Trigonal CdSiAsF from first principles

This crystal was built from HgSiPCl (P3m1; itself made from GaSe by substitution) by replacing Hg by Cd, then replacing P by Sb, then replacing Sb by As, then replacing Cl by F.

How was it computed?
VASP relaxed the cell in rev-vdW-DF2, with PBE PAW potentials (F, Si, As, Cd), a 520 eV cutoff, Gaussian smearing of 0.1 eV.

Computing times, on virtual CPUs of a shared server
Method | k-points | One run
rev-vdW-DF2 (VASP) | 11×11×3 | 2.5 min on 2 CPUs
MS2 (VASP) | 11×11×3 | 7.3 min on 2 CPUs
One run is the wall time to compute the 8-atom cell from scratch, at fixed geometry with those k-points, plus any analysis of its bands, orbitals and charges, which differs between methods.

A machine-learned potential finds that this structure, once disturbed, distorts and gains at least 234 meV per atom. The density of states is a broadened average over interpolated bands, and can be 20% or more from the value at the Fermi level itself.

Where are the atoms?
The crystal is trigonal (P3m1). Its primitive cell in extended XYZ format, in Å:
8
Lattice="3.7813 0 0 -1.8907 3.2747 0 0 0 13.2397" pbc="T T T"
Si 0 2.183 1.772
Si 0 2.183 4.192
As 1.891 1.092 5.248
As 0 2.183 12.706
F 0 2.183 7.572
F 1.891 1.092 1.887
Cd 1.891 1.092 8.454
Cd 1.891 1.092 11.128

What does the calculation predict?
Property | rev-vdW-DF2
Formation energy (eV/atom) | −0.488
Volume per atom (Å³) | 20.49
Density of states at E_F (states/eV per atom) | 0.34

It has no band gap in rev-vdW-DF2, and the states at the Fermi level are mainly As p and Si p.